Relaxed structures: CaPd2Sn

In CaPd2Sn, every Pd atom was replaced by Cu, Zn or Ag. Each began in the structure of CaPd2Sn, and the atoms and the lattice relaxed within its symmetry.

CaPd2Sn (R-3m), relaxed in PBEsol (our DFT code):
{"group": "R-3m", "cell": {"a": 4.57, "c": 13.544}, "sites": [["Ca", "3a", 0, 0, 0], ["Pd", "6c", 0, 0, 0.2111], ["Sn", "3b", 0, 0, 0.5]]}

CaPd2Sn (R-3m), relaxed in BEEF-vdW (VASP):
{"group": "R-3m", "cell": {"a": 4.696, "c": 13.544}, "sites": [["Ca", "3a", 0, 0, 0], ["Pd", "6c", 0, 0, 0.2161], ["Sn", "3b", 0, 0, 0.5]]}

CaPd2Sn (R-3m), relaxed in r2SCAN+rVV10 (our DFT code):
{"group": "R-3m", "cell": {"a": 4.586, "c": 13.524}, "sites": [["Ca", "3a", 0, 0, 0], ["Pd", "6c", 0, 0, 0.2117], ["Sn", "3b", 0, 0, 0.5]]}

CaPd2Sn (R-3m), relaxed in HSE06 (our DFT code):
{"group": "R-3m", "cell": {"a": 4.602, "c": 14.021}, "sites": [["Ca", "3a", 0, 0, 0], ["Pd", "6c", 0, 0, 0.2068], ["Sn", "3b", 0, 0, 0.5]]}

CaCu2Sn (R-3m), relaxed in PBEsol (our DFT code):
{"group": "R-3m", "cell": {"a": 4.401, "c": 14.373}, "sites": [["Ca", "3a", 0, 0, 0], ["Cu", "6c", 0, 0, 0.1996], ["Sn", "3b", 0, 0, 0.5]]}

CaCu2Sn (R-3m), relaxed in r2SCAN+rVV10 (our DFT code):
{"group": "R-3m", "cell": {"a": 4.412, "c": 14.48}, "sites": [["Ca", "3a", 0, 0, 0], ["Cu", "6c", 0, 0, 0.1983], ["Sn", "3b", 0, 0, 0.5]]}

CaCu2Sn (R-3m), relaxed in HSE06 (our DFT code):
{"group": "R-3m", "cell": {"a": 4.471, "c": 14.651}, "sites": [["Ca", "3a", 0, 0, 0], ["Cu", "6c", 0, 0, 0.1988], ["Sn", "3b", 0, 0, 0.5]]}

CaZn2Sn (Fm-3m), relaxed in PBEsol (our DFT code):
{"group": "Fm-3m", "cell": {"a": 6.898}, "sites": [["Ca", "4a", 0, 0, 0], ["Sn", "4b", 0, 0, 0.5], ["Zn", "8c", 0.25, 0.25, 0.25]]}

CaZn2Sn (Fm-3m), relaxed in BEEF-vdW (VASP):
{"group": "Fm-3m", "cell": {"a": 7.139}, "sites": [["Ca", "4a", 0, 0, 0], ["Sn", "4b", 0, 0, 0.5], ["Zn", "8c", 0.25, 0.25, 0.25]]}

CaZn2Sn (Fm-3m), relaxed in r2SCAN+rVV10 (our DFT code):
{"group": "Fm-3m", "cell": {"a": 6.918}, "sites": [["Ca", "4a", 0, 0, 0], ["Sn", "4b", 0, 0, 0.5], ["Zn", "8c", 0.25, 0.25, 0.25]]}

CaAg2Sn (Fm-3m), unstable to distortion according to a learned potential, relaxed in r2SCAN (our DFT code):
{"group": "Fm-3m", "cell": {"a": 7.005}, "sites": [["Ag", "8c", 0.25, 0.25, 0.25], ["Ca", "4a", 0, 0, 0], ["Sn", "4b", 0, 0, 0.5]]}

CaAg2Sn (Fm-3m), unstable to distortion according to a learned potential, relaxed in PBEsol (our DFT code):
{"group": "Fm-3m", "cell": {"a": 6.928}, "sites": [["Ag", "8c", 0.25, 0.25, 0.25], ["Ca", "4a", 0, 0, 0], ["Sn", "4b", 0, 0, 0.5]]}

CaAg2Sn (started in Fm-3m), unstable to distortion according to a learned potential, relaxed in r2SCAN+rVV10 (our DFT code):
{"group": "R-3m", "cell": {"a": 4.922, "c": 12.056}, "sites": [["Ag", "6c", 0, 0, 0.2499], ["Ca", "3a", 0, 0, 0], ["Sn", "3b", 0, 0, 0.5]]}

CaAg2Sn (Fm-3m), unstable to distortion according to a learned potential, relaxed in HSE06 (our DFT code):
{"group": "Fm-3m", "cell": {"a": 7.042}, "sites": [["Ag", "8c", 0.25, 0.25, 0.25], ["Ca", "4a", 0, 0, 0], ["Sn", "4b", 0, 0, 0.5]]}

CaCu2Sn (R-3m), held on the lattice of CaPd2Sn, relaxed in r2SCAN (our DFT code):
{"group": "R-3m", "cell": {"a": 4.596, "c": 13.942}, "sites": [["Ca", "3a", 0, 0, 0], ["Cu", "6c", 0, 0, 0.2012], ["Sn", "3b", 0, 0, 0.5]]}

CaCu2Sn (R-3m), held on the lattice of CaPd2Sn, relaxed in PBEsol (our DFT code):
{"group": "R-3m", "cell": {"a": 4.57, "c": 13.543}, "sites": [["Ca", "3a", 0, 0, 0], ["Cu", "6c", 0, 0, 0.206], ["Sn", "3b", 0, 0, 0.5]]}

CaCu2Sn (R-3m), held on the lattice of CaPd2Sn, relaxed in r2SCAN+rVV10 (our DFT code):
{"group": "R-3m", "cell": {"a": 4.586, "c": 13.524}, "sites": [["Ca", "3a", 0, 0, 0], ["Cu", "6c", 0, 0, 0.2056], ["Sn", "3b", 0, 0, 0.5]]}

CaCu2Sn (R-3m), held on the lattice of CaPd2Sn, relaxed in HSE06 (our DFT code):
{"group": "R-3m", "cell": {"a": 4.602, "c": 14.018}, "sites": [["Ca", "3a", 0, 0, 0], ["Cu", "6c", 0, 0, 0.203], ["Sn", "3b", 0, 0, 0.5]]}
